Relaxed structures: LuLaRu6Si4

In LuLaRu6Si4 at 3 GPa, every Si atom was replaced by Ge or Sn. Each began in the structure of LuLaRu6Si4, and the atoms and the lattice relaxed at 3 GPa within its symmetry.

LuLaRu6Si4 (P6/mmm), at 3 GPa, relaxed in PBEsol (GPAW):
{"group": "P6/mmm", "cell": {"a": 5.486, "c": 7.246}, "sites": [["La", "1b", 0, 0, 0.5], ["Lu", "1a", 0, 0, 0], ["Ru", "6i", 0, 0.5, 0.2471], ["Si", "2c", "1/3", "2/3", 0], ["Si", "2d", "1/3", "2/3", 0.5]]}

LuLaRu6Ge4 (P6/mmm), at 3 GPa, relaxed in PBEsol (GPAW):
{"group": "P6/mmm", "cell": {"a": 5.514, "c": 7.517}, "sites": [["Ge", "2c", "1/3", "2/3", 0], ["Ge", "2d", "1/3", "2/3", 0.5], ["La", "1b", 0, 0, 0.5], ["Lu", "1a", 0, 0, 0], ["Ru", "6i", 0, 0.5, 0.2478]]}

LuLaRu6Ge4 (P6/mmm), at 3 GPa, relaxed in r2SCAN (VASP):
{"group": "P6/mmm", "cell": {"a": 5.567, "c": 7.515}, "sites": [["Ge", "2c", "1/3", "2/3", 0], ["Ge", "2d", "1/3", "2/3", 0.5], ["La", "1b", 0, 0, 0.5], ["Lu", "1a", 0, 0, 0], ["Ru", "6i", 0, 0.5, 0.2476]]}

LuLaRu6Ge4 (P6/mmm), at 3 GPa, relaxed in PBE (CP2K):
{"group": "P6/mmm", "cell": {"a": 5.592, "c": 7.621}, "sites": [["Ge", "2c", "1/3", "2/3", 0], ["Ge", "2d", "1/3", "2/3", 0.5], ["La", "1b", 0, 0, 0.5], ["Lu", "1a", 0, 0, 0], ["Ru", "6i", 0, 0.5, 0.2476]]}

LuLaRu6Sn4 (P6/mmm), at 3 GPa, spin-polarized, relaxed in PBEsol (GPAW):
{"group": "P6/mmm", "cell": {"a": 5.621, "c": 8.242}, "sites": [["La", "1b", 0, 0, 0.5], ["Lu", "1a", 0, 0, 0], ["Ru", "6i", 0, 0.5, 0.2489], ["Sn", "2c", "1/3", "2/3", 0], ["Sn", "2d", "1/3", "2/3", 0.5]]}

LuLaRu6Sn4 (P6/mmm), at 3 GPa, spin-polarized, relaxed in r2SCAN (VASP) (doubtful):
{"group": "P6/mmm", "cell": {"a": 5.702, "c": 8.222}, "sites": [["La", "1b", 0, 0, 0.5], ["Lu", "1a", 0, 0, 0], ["Ru", "6i", 0, 0.5, 0.2489], ["Sn", "2c", "1/3", "2/3", 0], ["Sn", "2d", "1/3", "2/3", 0.5]]}

LuLaRu6Sn4 (P6/mmm), at 3 GPa, spin-polarized, relaxed in PBE (CP2K) (doubtful):
{"group": "P6/mmm", "cell": {"a": 5.711, "c": 8.439}, "sites": [["La", "1b", 0, 0, 0.5], ["Lu", "1a", 0, 0, 0], ["Ru", "6i", 0, 0.5, 0.2488], ["Sn", "2c", "1/3", "2/3", 0], ["Sn", "2d", "1/3", "2/3", 0.5]]}
